Crystal record: Au3Sn2Sb (C2/c)

The starting structure is a calculated one from the Alexandria database (agm005814702).

How was it computed?
Structure relaxed by r2SCAN in our DFT code. Relaxed separately: PBEsol (our DFT code).

Computing times, on virtual CPUs of a shared AMD EPYC server
Method | k-points | One run
r2SCAN (our DFT code) | 5×5×5 | 1.9 min on 1 CPU
r2SCAN (VASP) | 5×5×5 | not given
PBEsol (our DFT code) | 5×5×5 | 91 s on 1 CPU
r2SCAN+D3(BJ)-ATM (our DFT code) | 5×5×5 | 44 s on 2 CPUs
MS-B86bl (VASP) | 5×5×5 | not given
HSE06 (our DFT code) | 5×5×5 | 95 s on 8 CPUs
One run is the wall time to compute the 12-atom cell from scratch, at fixed geometry with those k-points, plus any analysis of its bands, orbitals and charges, which differs between methods.

The density of states is a broadened average over interpolated bands, and can be 20% or more from the value at the Fermi level itself.

Where are the atoms?
{"space_group": "C2/c (No. 15)", "abc_angstrom": [11.07, 8.588, 6.895], "angles": [90, 112.29, 90], "sites": [["Sn", "8f", 0.164, 0.0095, 0.5837], ["Sb", "4e", 0, 0.5127, 0.25], ["Au", "4e", 0, 0.167, 0.75], ["Au", "8f", 0.3308, 0.1639, 0.4167]]}

What does the calculation predict?
Property | r2SCAN | PBEsol
Formation energy (eV/atom) | −0.054 | −0.102
Volume per atom (Å³) | 25.27 | 24.74
Bulk modulus (GPa) | n/a | 77
Density of states within 0.4 eV of E_F (states/eV per atom) | 0.37 | 0.38
Shear modulus (GPa) | n/a | 18
Debye temperature from elasticity (K) | n/a | 149
Highest phonon at Γ (cm⁻¹) | n/a | 157

It has no band gap in r2SCAN. It has none in HSE06 either. The machine-learned potential MACE-MPA-0 has no result, as it relaxes the parent to another structure.

What is known of its stability?
At 0 K, PBEsol finds no imaginary vibration at the zone centre.